Relaxed structures: Ge3Si

In Ge3Si, every Si atom was replaced by C or Sn. Each began in the structure of Ge3Si, and the atoms and the lattice relaxed within its symmetry.

Ge3Si (P-6m2), relaxed in r2SCAN:
{"group": "P-6m2", "cell": {"a": 3.958, "c": 13.002}, "sites": [["Ge", "2h", "1/3", "2/3", 0.4051], ["Ge", "2i", "2/3", "1/3", 0.1522], ["Ge", "2i", "2/3", "1/3", 0.3407], ["Si", "2g", 0, 0, 0.0913]]}

Ge3C (P-6m2), relaxed in r2SCAN:
{"group": "P-6m2", "cell": {"a": 3.614, "c": 12.306}, "sites": [["C", "2g", 0, 0, 0.0653], ["Ge", "2h", "1/3", "2/3", 0.402], ["Ge", "2i", "2/3", "1/3", 0.1202], ["Ge", "2i", "2/3", "1/3", 0.3182]]}

Ge3Sn (P-6m2), relaxed in r2SCAN:
{"group": "P-6m2", "cell": {"a": 4.175, "c": 13.693}, "sites": [["Ge", "2h", "1/3", "2/3", 0.409], ["Ge", "2i", "2/3", "1/3", 0.1742], ["Ge", "2i", "2/3", "1/3", 0.3531], ["Sn", "2g", 0, 0, 0.1036]]}
